Hexagonal Sc4AlC2Pb from first principles

This crystal was built from Sc4GaC2Sb (P-6m2) by replacing Sb by Pb, then replacing Ga by Al.

How was it computed?
Structure relaxed by r2SCAN in our DFT code. Relaxed separately: the hybrid HSE06 (our DFT code) and PBEsol (our DFT code).

Computing times, on virtual CPUs of a shared AMD EPYC server
Method | k-points | One run
r2SCAN (our DFT code) | 14×14×3 | 61 s on 1 CPU
PBEsol (our DFT code) | 14×14×3 | 33 s on 1 CPU
LAK (VASP) | 14×14×3 | not given
r2SCAN-L (VASP) | 14×14×3 | not given
HSE06 (our DFT code) | 11×11×3 | 50 s on 6 CPUs
One run is the wall time to compute the 8-atom cell from scratch, at fixed geometry with those k-points, plus any analysis of its bands, orbitals and charges, which differs between methods.

A machine-learned potential finds that this structure, once disturbed, distorts and gains at least 6 meV per atom. The formation energy's elemental references include diamond-cubic C. HSE06 tends to make a metal's bands too wide and its moments too large, so a GGA is often nearer to measurement. The density of states is a broadened average over interpolated bands, and can be 20% or more from the value at the Fermi level itself.

Where are the atoms?
{"space_group": "P-6m2 (No. 187)", "abc_angstrom": [3.354, 3.354, 14.958], "angles": [90, 90, 120], "sites": [["C", "2h", 0.3333, 0.6667, 0.2489], ["Sc", "2i", 0.6667, 0.3333, 0.3274], ["Sc", "2g", 0, 0, 0.1642], ["Al", "1e", 0.6667, 0.3333, 0], ["Pb", "1b", 0, 0, 0.5]]}

What is known of its stability?
At 0 K, PBEsol finds no imaginary vibration at the zone centre, though the machine-learned potential PET-OMAD-S finds it unstable, with imaginary vibration in a supercell of 32 atoms (down to 124i cm⁻¹).

What does the calculation predict?
Property | Method and value
Formation energy (eV/atom) | r2SCAN gives −0.688, HSE06 gives −0.677, PBEsol gives −0.572
Volume per atom (Å³) | r2SCAN gives 18.22, HSE06 gives 18.17, PBEsol gives 17.77
Bulk modulus (GPa) | r2SCAN gives 94, HSE06 gives 96, PBEsol gives 94
Density of states at E_F (states/eV per atom) | r2SCAN gives 0.29, HSE06 gives 0.19, PBEsol gives 0.47
Shear modulus (GPa) | r2SCAN gives 67, HSE06 gives 67, PBEsol gives 63

It has no band gap in r2SCAN, and the states at the Fermi level are mainly Sc d. It has none in HSE06 either.